Relaxed structures: TaWS3Se

In TaWS3Se, one S atom in 12 (site 2 of 3) was replaced by Cl, As or Sb. All runs used one cell of 24 atoms, in which the atoms and the lattice relaxed.

Cl substituting for S (site 2 of 3) in TaWS3Se (P3m1), 1 in 12, relaxed in r2SCAN+D3(BJ) (VASP):
{"group": "P3m1", "cell": {"a": 6.553, "c": 12.241}, "sites": [["Cl", "1c", "2/3", "1/3", 0.1145], ["S", "1a", 0, 0, 0.6196], ["S", "1a", 0, 0, 0.8828], ["S", "3d", 0.0022, 0.5011, 0.625], ["S", "3d", 0.0025, 0.5012, 0.8777], ["S", "3d", 0.1663, 0.3325, 0.1207], ["Se", "1c", "2/3", "1/3", 0.3793], ["Se", "3d", 0.168, 0.336, 0.3836], ["Ta", "1c", "2/3", "1/3", 0.7515], ["Ta", "3d", 0.1613, 0.3226, 0.7514], ["W", "1a", 0, 0, 0.2451], ["W", "3d", 0.0055, 0.5027, 0.2442]]}

Cl substituting for S (site 2 of 3) in TaWS3Se (P3m1), 1 in 12, relaxed in PBE+D3(BJ) (VASP):
{"group": "P3m1", "cell": {"a": 6.51, "c": 12.05}, "sites": [["Cl", "1c", "2/3", "1/3", 0.1124], ["S", "1a", 0, 0, 0.6188], ["S", "1a", 0, 0, 0.8825], ["S", "3d", 0.0003, 0.5002, 0.62], ["S", "3d", 0.0008, 0.5004, 0.8816], ["S", "3d", 0.1662, 0.3325, 0.1175], ["Se", "1c", "2/3", "1/3", 0.3843], ["Se", "3d", 0.1679, 0.3358, 0.3877], ["Ta", "1c", "2/3", "1/3", 0.751], ["Ta", "3d", 0.1657, 0.3314, 0.7509], ["W", "1a", 0, 0, 0.2451], ["W", "3d", 0.0044, 0.5022, 0.2443]]}

Cl substituting for S (site 2 of 3) in TaWS3Se (P3m1), 1 in 12, relaxed in rev-vdW-DF2 (CP2K):
{"group": "P3m1", "cell": {"a": 6.552, "c": 12.247}, "sites": [["Cl", "1c", "2/3", "1/3", 0.1131], ["S", "1a", 0, 0, 0.6229], ["S", "1a", 0, 0, 0.8804], ["S", "3d", 0, 0.5, 0.6234], ["S", "3d", 0.0003, 0.5002, 0.8802], ["S", "3d", 0.1663, 0.3325, 0.1185], ["Se", "1c", "2/3", "1/3", 0.3809], ["Se", "3d", 0.1677, 0.3355, 0.3851], ["Ta", "1c", "2/3", "1/3", 0.7519], ["Ta", "3d", 0.1664, 0.3327, 0.7518], ["W", "1a", 0, 0, 0.244], ["W", "3d", 0.0054, 0.5027, 0.2433]]}

As substituting for S (site 2 of 3) in TaWS3Se (P3m1), 1 in 12, relaxed in r2SCAN+D3(BJ) (VASP):
{"group": "P3m1", "cell": {"a": 6.592, "c": 12.363}, "sites": [["As", "1c", "2/3", "1/3", 0.1092], ["S", "1a", 0, 0, 0.6272], ["S", "1a", 0, 0, 0.8813], ["S", "3d", 0.0012, 0.5006, 0.6279], ["S", "3d", 0.1665, 0.333, 0.122], ["S", "3d", 0.5001, 0.0003, 0.8795], ["Se", "1c", "2/3", "1/3", 0.3754], ["Se", "3d", 0.1657, 0.3313, 0.3788], ["Ta", "1c", "2/3", "1/3", 0.7525], ["Ta", "3d", 0.1653, 0.3307, 0.7542], ["W", "1a", 0, 0, 0.2421], ["W", "3d", 0.0034, 0.5017, 0.2417]]}

As substituting for S (site 2 of 3) in TaWS3Se (P3m1), 1 in 12, relaxed in PBE+D3(BJ) (VASP):
{"group": "P3m1", "cell": {"a": 6.547, "c": 12.081}, "sites": [["As", "1c", "2/3", "1/3", 0.1028], ["S", "1a", 0, 0, 0.6236], ["S", "1a", 0, 0, 0.8846], ["S", "3d", 0.0012, 0.5006, 0.623], ["S", "3d", 0.1664, 0.3328, 0.1182], ["S", "3d", 0.5009, 0.0019, 0.8836], ["Se", "1c", "2/3", "1/3", 0.3805], ["Se", "3d", 0.1659, 0.3318, 0.3841], ["Ta", "1c", "2/3", "1/3", 0.7512], ["Ta", "3d", 0.1664, 0.3328, 0.7541], ["W", "1a", 0, 0, 0.2427], ["W", "3d", 0.0033, 0.5016, 0.2419]]}

As substituting for S (site 2 of 3) in TaWS3Se (P3m1), 1 in 12, relaxed in rev-vdW-DF2 (CP2K):
{"group": "P3m1", "cell": {"a": 6.591, "c": 12.366}, "sites": [["As", "1c", "2/3", "1/3", 0.1049], ["S", "1a", 0, 0, 0.6266], ["S", "1a", 0, 0, 0.8818], ["S", "3d", 0.0009, 0.5005, 0.6268], ["S", "3d", 0.1665, 0.333, 0.1208], ["S", "3d", 0.5003, 0.0006, 0.8803], ["Se", "1c", "2/3", "1/3", 0.3776], ["Se", "3d", 0.1659, 0.3318, 0.3812], ["Ta", "1c", "2/3", "1/3", 0.7523], ["Ta", "3d", 0.1658, 0.3317, 0.7541], ["W", "1a", 0, 0, 0.2422], ["W", "3d", 0.0034, 0.5017, 0.2416]]}

Sb substituting for S (site 2 of 3) in TaWS3Se (P3m1), 1 in 12, relaxed in r2SCAN+D3(BJ) (VASP) (doubtful):
{"group": "P3m1", "cell": {"a": 6.603, "c": 12.456}, "sites": [["S", "1a", 0, 0, 0.6241], ["S", "1a", 0, 0, 0.8818], ["S", "3d", 0.0015, 0.5007, 0.8754], ["S", "3d", 0.0033, 0.5017, 0.6284], ["S", "3d", 0.1663, 0.3325, 0.1271], ["Sb", "1c", "2/3", "1/3", 0.0887], ["Se", "1c", "2/3", "1/3", 0.3758], ["Se", "3d", 0.1658, 0.3317, 0.3818], ["Ta", "1c", "2/3", "1/3", 0.7496], ["Ta", "3d", 0.161, 0.322, 0.7528], ["W", "1a", 0, 0, 0.2463], ["W", "3d", 0.0053, 0.5026, 0.2457]]}

Sb substituting for S (site 2 of 3) in TaWS3Se (P3m1), 1 in 12, relaxed in PBE+D3(BJ) (VASP):
{"group": "P3m1", "cell": {"a": 6.547, "c": 12.177}, "sites": [["S", "1a", 0, 0, 0.6218], ["S", "1a", 0, 0, 0.8841], ["S", "3d", 0.0026, 0.5013, 0.6227], ["S", "3d", 0.1662, 0.3324, 0.123], ["S", "3d", 0.5007, 0.0014, 0.8801], ["Sb", "1c", "2/3", "1/3", 0.0809], ["Se", "1c", "2/3", "1/3", 0.3825], ["Se", "3d", 0.1664, 0.3328, 0.3869], ["Ta", "1c", "2/3", "1/3", 0.748], ["Ta", "3d", 0.1642, 0.3284, 0.753], ["W", "1a", 0, 0, 0.2468], ["W", "3d", 0.003, 0.5015, 0.2463]]}

Sb substituting for S (site 2 of 3) in TaWS3Se (P3m1), 1 in 12, relaxed in rev-vdW-DF2 (CP2K):
{"group": "P3m1", "cell": {"a": 6.59, "c": 12.617}, "sites": [["S", "1a", 0, 0, 0.6249], ["S", "1a", 0, 0, 0.8765], ["S", "3d", 0.0001, 0.5001, 0.8736], ["S", "3d", 0.0013, 0.5007, 0.6254], ["S", "3d", 0.1661, 0.3323, 0.1294], ["Sb", "1c", "2/3", "1/3", 0.0855], ["Se", "1c", "2/3", "1/3", 0.3806], ["Se", "3d", 0.1664, 0.3327, 0.3847], ["Ta", "1c", "2/3", "1/3", 0.7482], ["Ta", "3d", 0.1651, 0.3302, 0.7505], ["W", "1a", 0, 0, 0.2485], ["W", "3d", 0.0023, 0.5011, 0.2484]]}
